Crystal record: La6ZnPbC2 (P4/mmm)

La6ZnPbC2 was built from La6ZnGeC2 (P4/mmm; itself made from La3AlC by substitution) by replacing Ge by Pb.

How was it computed?
We optimised the atoms and lattice with plane-wave PBEsol in VASP, keeping the symmetry. For comparison we relaxed it with the machine-learned potential SevenNet-l3i5.

Computing times, on virtual CPUs of a shared server
Method | k-points | One run
PBEsol (VASP) | 6×6×3 | 3.4 min on 6 CPUs
SevenNet-l3i5 | n/a | under 1 s on 1 CPU
One run is the wall time to compute the 10-atom cell from scratch, at fixed geometry with those k-points, plus any analysis of its bands, orbitals and charges, which differs between methods.

A machine-learned potential finds that this structure, once disturbed, distorts and gains at least 9 meV per atom. The density of states is a broadened average over interpolated bands, and can be 20% or more from the value at the Fermi level itself. The formation energy's elemental references include diamond-cubic C.

Where are the atoms?
The crystal is tetragonal (P4/mmm). Its primitive cell in POSCAR format:
La6ZnPbC2
1.0
5.1382 0 0
0 5.1382 0
0 0 10.2769
C Zn Pb La
2 1 1 6
Direct
0.5 0.5 0.2486
0.5 0.5 0.7514
0 0 0.5
0 0 0
0.5 0 0.2568
0 0.5 0.2568
0.5 0.5 0
0.5 0 0.7432
0 0.5 0.7432
0.5 0.5 0.5

What is known of its stability?
At 0 K, SevenNet-l3i5 finds it unstable, with imaginary vibration at the zone centre (down to 112i cm⁻¹).

What does the calculation predict?
Formation energy (eV/atom): PBEsol gives −0.240, SevenNet-l3i5 gives −0.316
Volume per atom (Å³): PBEsol gives 27.13, SevenNet-l3i5 gives 28.70
Density of states at E_F (states/eV per atom): PBEsol gives 0.91

It has no band gap in PBEsol. LDA in the program GPAW has no result, as it didn't converge within the allowed steps.